Relaxed structures: KCuTe

In KCuTe, every Cu atom was replaced by Li or Au. Each began in the structure of KCuTe, and the atoms and the lattice relaxed within its symmetry.

KCuTe (P63/mmc), relaxed in LDA (Quantum ESPRESSO):
{"group": "P6_3/mmc", "cell": {"a": 4.359, "c": 9.674}, "sites": [["Cu", "2d", "1/3", "2/3", 0.75], ["K", "2a", 0, 0, 0], ["Te", "2c", "1/3", "2/3", 0.25]]}

KCuTe (P63/mmc), relaxed in rev-vdW-DF2 (CP2K):
{"group": "P6_3/mmc", "cell": {"a": 4.504, "c": 9.877}, "sites": [["Cu", "2d", "1/3", "2/3", 0.75], ["K", "2a", 0, 0, 0], ["Te", "2c", "1/3", "2/3", 0.25]]}

KLiTe (P63/mmc), relaxed in LDA (Quantum ESPRESSO):
{"group": "P6_3/mmc", "cell": {"a": 4.662, "c": 9.047}, "sites": [["K", "2a", 0, 0, 0], ["Li", "2d", "1/3", "2/3", 0.75], ["Te", "2c", "1/3", "2/3", 0.25]]}

KLiTe (P63/mmc), relaxed in rev-vdW-DF2 (CP2K):
{"group": "P6_3/mmc", "cell": {"a": 4.744, "c": 9.383}, "sites": [["K", "2a", 0, 0, 0], ["Li", "2d", "1/3", "2/3", 0.75], ["Te", "2c", "1/3", "2/3", 0.25]]}

KAuTe (P63/mmc), relaxed in rev-vdW-DF2 (CP2K):
{"group": "P6_3/mmc", "cell": {"a": 4.777, "c": 9.557}, "sites": [["Au", "2d", "1/3", "2/3", 0.75], ["K", "2a", 0, 0, 0], ["Te", "2c", "1/3", "2/3", 0.25]]}
